Hexagonal Zr4C3Si from first principles

This crystal was modelled from Nb4C3Si (P63/mmc) by replacing Nb by Ta, then replacing Ta by Zr.

How was it computed?
We optimised the atoms and lattice with plane-wave r2SCAN, keeping the symmetry. For comparison we relaxed it with PBEsol and the machine-learned potential PET-MAD-S 1.6.

Computing times, on virtual CPUs of a shared Intel Xeon (Granite Rapids) server
Method | k-points | One run
r2SCAN | 11×11×1 | 79 s on 1 CPU
PBEsol | 11×11×1 | 41 s on 1 CPU
r2SCAN+SOC | 11×11×1 | 3 min on 2 CPUs
PET-MAD-S 1.6 | n/a | under 1 s on 1 CPU
One run is the wall time to compute the 16-atom cell from scratch, at fixed geometry with those k-points, plus any analysis of its bands, orbitals and charges, which differs between methods.

The density of states is a broadened average over interpolated bands, and can be 20% or more from the value at the Fermi level itself. The formation energy's elemental references include diamond-cubic C.

What does the calculation predict?
Formation energy (eV/atom): r2SCAN gives −0.996, PBEsol gives −0.918, PET-MAD-S 1.6 gives −0.981
Volume per atom (Å³): r2SCAN gives 14.68, PBEsol gives 14.31, PET-MAD-S 1.6 gives 14.77
Bulk modulus (GPa): PET-MAD-S 1.6 gives 171
Density of states within 0.4 eV of E_F (states/eV per atom): r2SCAN gives 0.20, PBEsol gives 0.21

It has no band gap in r2SCAN, and the states at the Fermi level are mainly Zr d. With 14×14×2 k-points in place of 11×11×1, r2SCAN gives a density of states within 0.4 eV of E_F of 0.23 states/eV per atom.

What is known of its stability?
At 0 K, PBEsol finds no imaginary vibration at the zone centre, though PET-MAD-S 1.6 finds it unstable, with imaginary vibration in a supercell of 64 atoms (down to 175i cm⁻¹).

Where are the atoms?
The crystal is hexagonal (P63/mmc). Its primitive cell in extended XYZ format, in Å:
16
Lattice="3.3482 0 0 -1.6741 2.8996 0 0 0 24.196" pbc="T T T"
C 0 0 0
C 0 0 12.098
C 0 1.933 21.43
C 1.674 0.967 2.766
C 1.674 0.967 9.332
C 0 1.933 14.864
Si 1.674 0.967 18.147
Si 0 1.933 6.049
Zr 1.674 0.967 22.877
Zr 0 1.933 1.319
Zr 0 1.933 10.779
Zr 1.674 0.967 13.417
Zr 0 0 20.231
Zr 0 0 3.965
Zr 0 0 8.133
Zr 0 0 16.063